Crystal record: LiMgOs2O6 (R32)

LiMgOs2O6 was modelled from LiOsO3 (R-3c) by replacing 50% of the Li by Mg in an ordered pattern.

The geometry is from PBE (VASP, 520 eV cutoff) under symmetry constraints. Values from the machine-learned potential MACE-MPA-0 and AM05 (Quantum ESPRESSO) follow a separate relaxation.

Computing times, on virtual CPUs of a shared server
Method | k-points | One run
PBE (VASP) | 7×7×7 | not given
AM05 (Quantum ESPRESSO) | 7×7×7 | 1.7 min on 4 CPUs
r2SCAN (GPAW) | 7×7×7 | not given
MACE-MPA-0 | n/a | under 1 s on 1 CPU
One run is the wall time to compute the 10-atom cell from scratch, at fixed geometry with those k-points, plus any analysis of its bands, orbitals and charges, which differs between methods.

A machine-learned potential finds that this structure, once disturbed, distorts and gains at least 19 meV per atom. The density of states is a broadened average over interpolated bands, and can be 20% or more from the value at the Fermi level itself.

The crystal is trigonal (R32). Its primitive cell in extended XYZ format, in Å:
10
Lattice="2.6305 1.5187 4.37 -2.6305 1.5187 4.37 0 -3.0375 4.37" pbc="T T T"
Mg 0 0 3.278
Li 0 0 9.833
O -0.683 1.519 7.648
O 1.657 -0.168 7.648
O -0.974 -1.351 7.648
O -1.648 0.183 5.463
O 0.982 1.336 5.463
O 0.666 -1.519 5.463
Os 0 0 0.027
Os 0 0 6.528

Formation energy (eV/atom): PBE gives −1.414, MACE-MPA-0 gives −1.534, AM05 gives −1.384
Volume per atom (Å³): PBE gives 10.48, MACE-MPA-0 gives 10.38, AM05 gives 10.09
Bulk modulus (GPa): PBE gives 189, MACE-MPA-0 gives 170
Density of states within 0.4 eV of E_F (states/eV per atom): PBE gives 0.55, AM05 gives 0.52
Shear modulus (GPa): PBE gives 72, MACE-MPA-0 gives 55
Debye temperature from elasticity (K): PBE gives 457, MACE-MPA-0 gives 398

It has no band gap in PBE, and the states at the Fermi level are mainly Os d and O p.

At 0 K, PBE finds it unstable, with imaginary vibration at the zone centre (down to 149i cm⁻¹).